Relaxed structures: ScAgSn

Films of ScAgSn with (11-20) faces were cut to different thicknesses. Each has the bulk's composition, and bare surfaces. The in-plane lattice was held at the bulk's, and all atoms relaxed.

ScAgSn (P-6m2), relaxed in r2SCAN (VASP):
{"group": "P-6m2", "cell": {"a": 4.713, "c": 3.265}, "sites": [["Ag", "1d", "1/3", "2/3", 0.5], ["Sc", "1a", 0, 0, 0], ["Sn", "1f", "2/3", "1/3", 0.5]]}

ScAgSn (P-6m2), relaxed in vdW-DF2 (VASP):
{"group": "P-6m2", "cell": {"a": 4.887, "c": 3.341}, "sites": [["Ag", "1d", "1/3", "2/3", 0.5], ["Sc", "1a", 0, 0, 0], ["Sn", "1f", "2/3", "1/3", 0.5]]}

The (11-20) surface of ScAgSn (P-6m2), 4.7 Å film, relaxed in r2SCAN (VASP):
6
Lattice="3.2654 0 0 0 8.1625 0 0 0 15.335" pbc="T T F"
Ag 1.633 1.492 6.347
Sn 1.633 6.646 6.323
Sc 0 4.106 6.907
Sc 0 0.025 8.428
Sn 1.633 2.565 9.012
Ag 1.633 5.573 8.988

The (11-20) surface of ScAgSn (P-6m2), 4.7 Å film, relaxed in PBEsol (VASP):
6
Lattice="3.2181 0 0 0 8.0888 0 0 0 15.335" pbc="T T F"
Sn 1.609 6.606 6.32
Ag 1.609 1.463 6.397
Sc 0 4.064 6.891
Sc 0 0.019 8.444
Ag 1.609 5.508 8.938
Sn 1.609 2.562 9.015

The (11-20) surface of ScAgSn (P-6m2), 7.0 Å film, relaxed in r2SCAN (VASP):
9
Lattice="3.2654 0 0 0 8.1625 0 0 0 17.6701" pbc="T T F"
Sn 1.633 6.739 6.342
Ag 1.633 1.394 6.379
Sc 0 4.164 6.669
Sn 1.633 2.635 8.835
Ag 1.633 5.487 8.835
Sc 0 8.097 8.835
Sc 0 4.164 11.001
Ag 1.633 1.394 11.291
Sn 1.633 6.739 11.328

The (11-20) surface of ScAgSn (P-6m2), 7.0 Å film, relaxed in PBEsol (VASP):
9
Lattice="3.2181 0 0 0 8.0888 0 0 0 17.6701" pbc="T T F"
Ag 1.609 1.356 6.445
Sn 1.609 6.674 6.358
Sc 0 4.116 6.674
Sn 1.609 2.652 8.835
Ag 1.609 5.453 8.835
Sc 0 8.046 8.835
Sc 0 4.116 10.996
Ag 1.609 1.356 11.226
Sn 1.609 6.674 11.312

The (11-20) surface of ScAgSn (P-6m2), 9.3 Å film, relaxed in r2SCAN (VASP):
12
Lattice="3.2654 0 0 0 8.1625 0 0 0 20.0051" pbc="T T F"
Ag 1.633 1.424 6.336
Sn 1.633 6.711 6.316
Sc 0 4.106 6.61
Sc 0 8.16 8.674
Ag 1.633 5.458 8.815
Sn 1.633 2.708 8.851
Ag 1.633 1.377 11.19
Sn 1.633 6.79 11.154
Sc 0 4.079 11.331
Sc 0 0.025 13.395
Sn 1.633 2.63 13.689
Ag 1.633 5.505 13.669

The (11-20) surface of ScAgSn (P-6m2), 9.3 Å film, relaxed in PBEsol (VASP):
12
Lattice="3.2181 0 0 0 8.0888 0 0 0 20.0051" pbc="T T F"
Sn 1.609 6.647 6.338
Ag 1.609 1.388 6.405
Sc 0 4.061 6.639
Sc 0 0.006 8.688
Ag 1.609 5.42 8.82
Sn 1.609 2.7 8.867
Sn 1.609 6.744 11.138
Ag 1.609 1.375 11.185
Sc 0 4.05 11.317
Sc 0 0.017 13.366
Ag 1.609 5.432 13.601
Sn 1.609 2.603 13.667

The (11-20) surface of ScAgSn (P-6m2), 9.3 Å film, relaxed in vdW-DF2 (VASP):
12
Lattice="3.3411 0 0 0 8.4644 0 0 0 20.0051" pbc="T T F"
Ag 1.671 1.623 5.97
Sn 1.671 6.872 6.07
Sc 0 4.201 6.517
Sc 0 0.014 8.351
Ag 1.671 5.669 8.708
Sn 1.671 2.782 8.859
Sn 1.671 7.015 11.146
Ag 1.671 1.437 11.297
Sc 0 4.246 11.654
Sc 0 8.433 13.489
Sn 1.671 2.639 13.935
Ag 1.671 5.855 14.035

The (11-20) surface of ScAgSn (P-6m2), 11.7 Å film, relaxed in r2SCAN (VASP):
15
Lattice="3.2654 0 0 0 8.1625 0 0 0 22.3401" pbc="T T F"
Ag 1.633 1.432 6.323
Sn 1.633 6.722 6.315
Sc 0 4.118 6.61
Sc 0 8.15 8.681
Sn 1.633 2.682 8.829
Ag 1.633 5.462 8.811
Ag 1.633 1.337 11.17
Sc 0 4.095 11.17
Sn 1.633 6.816 11.17
Sn 1.633 2.682 13.511
Ag 1.633 5.462 13.529
Sc 0 8.15 13.659
Sc 0 4.118 15.73
Ag 1.633 1.432 16.017
Sn 1.633 6.722 16.025

The (11-20) surface of ScAgSn (P-6m2), 11.7 Å film, relaxed in PBEsol (VASP):
15
Lattice="3.2181 0 0 0 8.0888 0 0 0 22.3401" pbc="T T F"
Ag 1.609 1.381 6.424
Sn 1.609 6.653 6.351
Sc 0 4.068 6.657
Sc 0 8.085 8.714
Ag 1.609 5.426 8.83
Sn 1.609 2.68 8.86
Ag 1.609 1.334 11.17
Sc 0 4.07 11.17
Sn 1.609 6.763 11.17
Sn 1.609 2.68 13.48
Ag 1.609 5.426 13.51
Sc 0 8.085 13.626
Sc 0 4.068 15.683
Ag 1.609 1.381 15.916
Sn 1.609 6.653 15.989
